Relaxed structures: ZnSiN2

Biaxial strain was applied to ZnSiN2 in the (001) plane. Positive strain is tensile. The atoms and the rest of the lattice relaxed, so that the only stress is the imposed one.

ZnSiN2 (P21/c), -0.5% biaxial strain in the (001) plane, relaxed in PBE (GPAW):
{"group": "P2_1/c", "cell": {"a": 5.346, "b": 6.241, "c": 5.327, "beta": 92.41}, "sites": [["N", "4e", 0.1775, 0.1161, 0.9335], ["N", "4e", 0.2782, 0.6573, 0.8914], ["Si", "4e", 0.1577, 0.6373, 0.5802], ["Zn", "4e", 0.3298, 0.1288, 0.5991]]}

ZnSiN2 (P21/c), -1% biaxial strain in the (001) plane, relaxed in PBE (GPAW):
{"group": "P2_1/c", "cell": {"a": 5.32, "b": 6.209, "c": 5.344, "beta": 92.38}, "sites": [["N", "4e", 0.1784, 0.1162, 0.933], ["N", "4e", 0.278, 0.657, 0.8906], ["Si", "4e", 0.1579, 0.6375, 0.5802], ["Zn", "4e", 0.3297, 0.1285, 0.5997]]}

ZnSiN2 (P21/c), -1.5% biaxial strain in the (001) plane, relaxed in PBE (GPAW):
{"group": "P2_1/c", "cell": {"a": 5.293, "b": 6.178, "c": 5.362, "beta": 92.35}, "sites": [["N", "4e", 0.1793, 0.1164, 0.9326], ["N", "4e", 0.2777, 0.6567, 0.8899], ["Si", "4e", 0.1582, 0.6378, 0.5803], ["Zn", "4e", 0.3295, 0.1282, 0.6003]]}

ZnSiN2 (P21/c), -1.5% biaxial strain in the (001) plane, other dimensions held, relaxed in PBE (GPAW):
{"group": "P2_1/c", "cell": {"a": 5.293, "b": 6.178, "c": 5.31, "beta": 92.41}, "sites": [["N", "4e", 0.1791, 0.1163, 0.9331], ["N", "4e", 0.278, 0.6564, 0.8918], ["Si", "4e", 0.1579, 0.6375, 0.5809], ["Zn", "4e", 0.3302, 0.1283, 0.5997]]}
